Relaxed structures: Ag8Sn3

In Ag8Sn3, one Sn atom in 9 (next to 11 Ag and 1 Sn) was replaced by Al, Ga or Sb. All runs used one cell of 33 atoms, in which the atoms and the lattice relaxed.

Ag8Sn3 (C2/m), relaxed in r2SCAN:
{"group": "C2/m", "cell": {"a": 9.447, "b": 4.25, "c": 10.81, "beta": 104.03}, "sites": [["Ag", "4i", 0.0463, 0.5, 0.8189], ["Ag", "4i", 0.1368, 0.5, 0.4522], ["Ag", "4i", 0.1783, 0, 0.2714], ["Ag", "4i", 0.2247, 0.5, 0.0882], ["Sn", "2a", 0, 0, 0], ["Sn", "4i", 0.0982, 0, 0.6434]]}

Al substituting for Sn (next to 11 Ag and 1 Sn) in Ag8Sn3 (C2/m), 1 in 9, relaxed in r2SCAN:
33
Lattice="-4.7116 -6.3118 -0.0047 -4.7116 6.3118 -0.0047 2.7026 0 -10.4587" pbc="T T T"
Sn -6.714 0 -10.467
Ag -4.83 -2.106 -9.559
Ag -4.83 2.106 -9.559
Ag -0.114 0 -9.501
Ag -2.939 -4.212 -8.558
Ag -2.945 0 -8.599
Ag -2.939 4.212 -8.558
Ag -1.073 -2.106 -7.608
Ag -5.776 0 -7.625
Ag -1.073 2.106 -7.608
Sn -3.908 -2.103 -6.725
Sn -3.908 2.103 -6.725
Sn 0.847 0 -6.64
Ag -1.957 -4.234 -5.668
Ag -1.964 0 -5.732
Ag -1.957 4.234 -5.668
Ag -4.746 -4.24 -4.711
Ag -4.88 0 -4.706
Ag -4.746 4.24 -4.711
Sn -2.823 -2.082 -3.732
Al -7.541 0 -3.736
Sn -2.823 2.082 -3.732
Ag -5.7 -2.061 -2.874
Ag -0.863 0 -2.864
Ag -5.7 2.061 -2.874
Ag -3.76 -4.25 -1.961
Ag -3.76 4.25 -1.961
Ag -3.762 0 -1.885
Ag -6.619 0 -1.027
Ag -1.869 -2.108 -0.942
Ag -1.869 2.108 -0.942
Sn -4.705 -2.106 -0.021
Sn -4.705 2.106 -0.021

Al substituting for Sn (next to 11 Ag and 1 Sn) in Ag8Sn3 (C2/m), 1 in 9, relaxed in PBEsol:
33
Lattice="-4.6645 -6.207 -0.0096 -4.6645 6.207 -0.0096 2.6647 0 -10.3706" pbc="T T T"
Ag -4.79 -2.073 -9.477
Ag -4.79 2.073 -9.477
Ag -0.121 0 -9.42
Ag -2.92 -4.142 -8.503
Ag -2.926 0 -8.535
Ag -2.92 4.142 -8.503
Ag -1.08 -2.071 -7.551
Ag -5.736 0 -7.574
Ag -1.08 2.071 -7.551
Sn -3.882 -2.071 -6.682
Sn -3.882 2.071 -6.682
Sn 0.824 0 -6.603
Ag -1.951 0 -5.681
Ag -1.945 -4.163 -5.619
Ag -1.945 4.163 -5.619
Ag -4.701 -4.168 -4.684
Ag -4.819 0 -4.688
Ag -4.701 4.168 -4.684
Sn -2.796 -2.042 -3.701
Al -7.457 0 -3.689
Sn -2.796 2.042 -3.701
Ag -5.637 -2.03 -2.853
Ag -5.637 2.03 -2.853
Ag -0.854 0 -2.832
Ag -3.725 -4.17 -1.938
Ag -3.729 0 -1.865
Ag -3.725 4.17 -1.938
Ag -6.554 0 -1.017
Ag -1.855 -2.074 -0.946
Ag -1.855 2.074 -0.946
Sn -4.658 -2.072 -0.027
Sn -9.323 0 -0.02
Sn -4.658 2.072 -0.027

Ga substituting for Sn (next to 11 Ag and 1 Sn) in Ag8Sn3 (C2/m), 1 in 9, relaxed in r2SCAN:
33
Lattice="-4.714 -6.3151 -0.0073 -4.714 6.3151 -0.0073 2.6984 0 -10.4682" pbc="T T T"
Ag -4.843 -2.106 -9.567
Ag -4.843 2.106 -9.567
Ag -0.117 0 -9.511
Ag -2.946 -4.215 -8.576
Ag -2.946 0 -8.598
Ag -2.946 4.215 -8.576
Ag -1.072 -2.103 -7.622
Ag -5.79 0 -7.636
Ag -1.072 2.103 -7.622
Sn -3.91 -2.1 -6.738
Sn -3.91 2.1 -6.738
Sn 0.844 0 -6.646
Ag -1.955 -4.226 -5.695
Ag -1.952 0 -5.732
Ag -1.955 4.226 -5.695
Ag -4.761 -4.228 -4.728
Ag -4.864 0 -4.72
Ag -4.761 4.228 -4.728
Sn -2.826 -2.099 -3.739
Ga -7.542 0 -3.729
Sn -2.826 2.099 -3.739
Ag -5.692 -2.073 -2.874
Ag -0.887 0 -2.868
Ag -5.692 2.073 -2.874
Ag -3.772 -4.244 -1.95
Ag -3.772 4.244 -1.95
Ag -3.775 0 -1.897
Ag -6.616 0 -1.003
Ag -1.878 -2.107 -0.942
Ag -1.878 2.107 -0.942
Sn -4.712 -2.102 -0.023
Sn -9.421 0 -0.023
Sn -4.712 2.102 -0.023

Ga substituting for Sn (next to 11 Ag and 1 Sn) in Ag8Sn3 (C2/m), 1 in 9, relaxed in PBEsol:
33
Lattice="-4.6651 -6.2183 -0.0127 -4.6651 6.2183 -0.0127 2.6583 0 -10.3629" pbc="T T T"
Ag -4.801 -2.074 -9.472
Ag -4.801 2.074 -9.472
Ag -0.125 0 -9.415
Ag -2.927 -4.15 -8.503
Ag -2.927 0 -8.524
Ag -2.927 4.15 -8.503
Ag -1.079 -2.073 -7.551
Ag -5.746 0 -7.573
Ag -1.079 2.073 -7.551
Sn -3.884 -2.071 -6.684
Sn -3.884 2.071 -6.684
Sn 0.819 0 -6.594
Ag -1.945 0 -5.673
Ag -1.946 -4.165 -5.633
Ag -1.946 4.165 -5.633
Ag -4.716 -4.161 -4.695
Ag -4.806 0 -4.691
Ag -4.716 4.161 -4.695
Sn -2.799 -2.061 -3.701
Ga -7.457 0 -3.684
Sn -2.799 2.061 -3.701
Ag -5.628 -2.043 -2.849
Ag -0.875 0 -2.837
Ag -5.628 2.043 -2.849
Ag -3.734 -4.175 -1.929
Ag -3.736 0 -1.873
Ag -3.734 4.175 -1.929
Ag -6.548 0 -0.999
Ag -1.86 -2.076 -0.944
Ag -1.86 2.076 -0.944
Sn -4.661 -2.074 -0.029
Sn -9.325 0 -0.034
Sn -4.661 2.074 -0.029

Sb substituting for Sn (next to 11 Ag and 1 Sn) in Ag8Sn3 (C2/m), 1 in 9, relaxed in r2SCAN:
33
Lattice="-4.7256 -6.411 -0.0448 -4.7256 6.411 -0.0448 2.6195 0 -10.4366" pbc="T T T"
Sn 2.608 0 -10.426
Ag -4.942 -2.136 -9.585
Ag -4.942 2.136 -9.585
Ag -0.221 0 -9.55
Ag -3.019 -4.269 -8.59
Ag -3.015 0 -8.585
Ag -3.019 4.269 -8.59
Ag -5.86 0 -7.682
Ag -1.135 -2.135 -7.642
Ag -1.135 2.135 -7.642
Sn -3.98 -2.134 -6.774
Sn -3.98 2.134 -6.774
Sn 0.746 0 -6.75
Ag -2.011 -4.274 -5.768
Ag -2.011 4.274 -5.768
Ag -1.987 0 -5.744
Ag -4.847 -4.264 -4.799
Ag -4.802 0 -4.787
Ag -4.847 4.264 -4.799
Sn -2.862 -2.139 -3.76
Sb -7.563 0 -3.762
Sn -2.862 2.139 -3.76
Ag -5.688 -2.155 -2.884
Ag -5.688 2.155 -2.884
Ag -0.999 0 -2.845
Ag -3.811 -4.266 -1.918
Ag -3.81 0 -1.932
Ag -3.811 4.266 -1.918
Ag -6.6 0 -0.958
Ag -1.885 -2.137 -0.934
Ag -1.885 2.137 -0.934
Sn -4.723 -2.143 -0.044
Sn -4.723 2.143 -0.044

Sb substituting for Sn (next to 11 Ag and 1 Sn) in Ag8Sn3 (C2/m), 1 in 9, relaxed in PBEsol:
33
Lattice="-4.6763 -6.211 -0.0296 -4.6763 6.211 -0.0296 2.6264 0 -10.4974" pbc="T T T"
Sn -2.05 -2.072 -10.526
Sn 2.621 0 -10.49
Sn -2.05 2.072 -10.526
Ag -4.85 -2.071 -9.6
Ag -0.172 0 -9.572
Ag -4.85 2.071 -9.6
Ag -2.97 -4.137 -8.637
Ag -2.971 0 -8.641
Ag -2.97 4.137 -8.637
Ag -1.121 -2.07 -7.684
Ag -5.797 0 -7.706
Ag -1.121 2.07 -7.684
Sn -3.924 -2.067 -6.802
Sn 0.742 0 -6.782
Sn -3.924 2.067 -6.802
Ag -1.972 -4.142 -5.776
Ag -1.963 0 -5.76
Ag -1.972 4.142 -5.776
Ag -4.77 -4.136 -4.815
Ag -4.742 0 -4.805
Ag -4.77 4.136 -4.815
Sn -2.807 -2.07 -3.763
Sb -7.461 0 -3.757
Sn -2.807 2.07 -3.763
Ag -5.598 -2.086 -2.871
Ag -0.948 0 -2.852
Ag -5.598 2.086 -2.871
Ag -3.753 -4.136 -1.901
Ag -3.754 0 -1.915
Ag -3.753 4.136 -1.901
Ag -1.875 -2.066 -0.95
Ag -6.543 0 -0.967
Ag -1.875 2.066 -0.95
